Relaxed structures: TiSi2

A uniaxial stress strained TiSi2 along [010]. Positive strain is tensile. The atoms and the rest of the lattice relaxed, so that the only stress is the imposed one.

TiSi2 (Fddd), -1.5% uniaxial strain along [010], relaxed in PBEsol (our DFT code):
{"group": "Fddd", "origin": 2, "cell": {"a": 4.764, "b": 8.055, "c": 8.513}, "sites": [["Si", "16f", 0.125, 0.2884, 0.125], ["Ti", "8b", 0.125, 0.125, 0.625]]}

TiSi2 (Fddd), -1.5% uniaxial strain along [010], relaxed in PBE (VASP):
{"group": "Fddd", "origin": 2, "cell": {"a": 4.808, "b": 8.138, "c": 8.573}, "sites": [["Si", "16f", 0.125, 0.2879, 0.125], ["Ti", "8b", 0.125, 0.125, 0.625]]}

TiSi2 (Fddd), -1.5% uniaxial strain along [010], relaxed in LDA (CP2K):
{"group": "Fddd", "origin": 2, "cell": {"a": 4.737, "b": 8.019, "c": 8.441}, "sites": [["Si", "16f", 0.125, 0.2891, 0.125], ["Ti", "8b", 0.125, 0.125, 0.625]]}

TiSi2 (Fddd), -0.75% uniaxial strain along [010], relaxed in PBEsol (our DFT code):
{"group": "Fddd", "origin": 2, "cell": {"a": 4.761, "b": 8.116, "c": 8.509}, "sites": [["Si", "16f", 0.125, 0.2885, 0.125], ["Ti", "8b", 0.125, 0.125, 0.625]]}

TiSi2 (Fddd), -0.75% uniaxial strain along [010], relaxed in PBE (VASP):
{"group": "Fddd", "origin": 2, "cell": {"a": 4.805, "b": 8.2, "c": 8.569}, "sites": [["Si", "16f", 0.125, 0.2879, 0.125], ["Ti", "8b", 0.125, 0.125, 0.625]]}

TiSi2 (Fddd), -0.75% uniaxial strain along [010], relaxed in LDA (CP2K):
{"group": "Fddd", "origin": 2, "cell": {"a": 4.734, "b": 8.08, "c": 8.437}, "sites": [["Si", "16f", 0.125, 0.2892, 0.125], ["Ti", "8b", 0.125, 0.125, 0.625]]}

TiSi2 (Fddd), +0.75% uniaxial strain along [010], relaxed in PBEsol (our DFT code):
{"group": "Fddd", "origin": 2, "cell": {"a": 4.755, "b": 8.239, "c": 8.502}, "sites": [["Si", "16f", 0.125, 0.2886, 0.125], ["Ti", "8b", 0.125, 0.125, 0.625]]}

TiSi2 (Fddd), +0.75% uniaxial strain along [010], relaxed in PBE (VASP):
{"group": "Fddd", "origin": 2, "cell": {"a": 4.801, "b": 8.324, "c": 8.561}, "sites": [["Si", "16f", 0.125, 0.288, 0.125], ["Ti", "8b", 0.125, 0.125, 0.625]]}

TiSi2 (Fddd), +0.75% uniaxial strain along [010], relaxed in LDA (CP2K):
{"group": "Fddd", "origin": 2, "cell": {"a": 4.729, "b": 8.202, "c": 8.43}, "sites": [["Si", "16f", 0.125, 0.2893, 0.125], ["Ti", "8b", 0.125, 0.125, 0.625]]}

TiSi2 (Fddd), +1.5% uniaxial strain along [010], relaxed in PBEsol (our DFT code):
{"group": "Fddd", "origin": 2, "cell": {"a": 4.753, "b": 8.3, "c": 8.498}, "sites": [["Si", "16f", 0.125, 0.2886, 0.125], ["Ti", "8b", 0.125, 0.125, 0.625]]}

TiSi2 (Fddd), +1.5% uniaxial strain along [010], relaxed in PBE (VASP):
{"group": "Fddd", "origin": 2, "cell": {"a": 4.799, "b": 8.386, "c": 8.557}, "sites": [["Si", "16f", 0.125, 0.288, 0.125], ["Ti", "8b", 0.125, 0.125, 0.625]]}

TiSi2 (Fddd), +1.5% uniaxial strain along [010], relaxed in LDA (CP2K):
{"group": "Fddd", "origin": 2, "cell": {"a": 4.726, "b": 8.263, "c": 8.427}, "sites": [["Si", "16f", 0.125, 0.2894, 0.125], ["Ti", "8b", 0.125, 0.125, 0.625]]}

TiSi2 (Fddd), +1.5% uniaxial strain along [010], other dimensions held, relaxed in PBEsol (our DFT code):
{"group": "Fddd", "origin": 2, "cell": {"a": 4.758, "b": 8.3, "c": 8.505}, "sites": [["Si", "16f", 0.125, 0.2886, 0.125], ["Ti", "8b", 0.125, 0.125, 0.625]]}

TiSi2 (Fddd), +1.5% uniaxial strain along [010], other dimensions held, relaxed in PBE (VASP):
{"group": "Fddd", "origin": 2, "cell": {"a": 4.803, "b": 8.386, "c": 8.565}, "sites": [["Si", "16f", 0.125, 0.288, 0.125], ["Ti", "8b", 0.125, 0.125, 0.625]]}

TiSi2 (Fddd), +1.5% uniaxial strain along [010], other dimensions held, relaxed in LDA (CP2K):
{"group": "Fddd", "origin": 2, "cell": {"a": 4.731, "b": 8.263, "c": 8.434}, "sites": [["Si", "16f", 0.125, 0.2894, 0.125], ["Ti", "8b", 0.125, 0.125, 0.625]]}
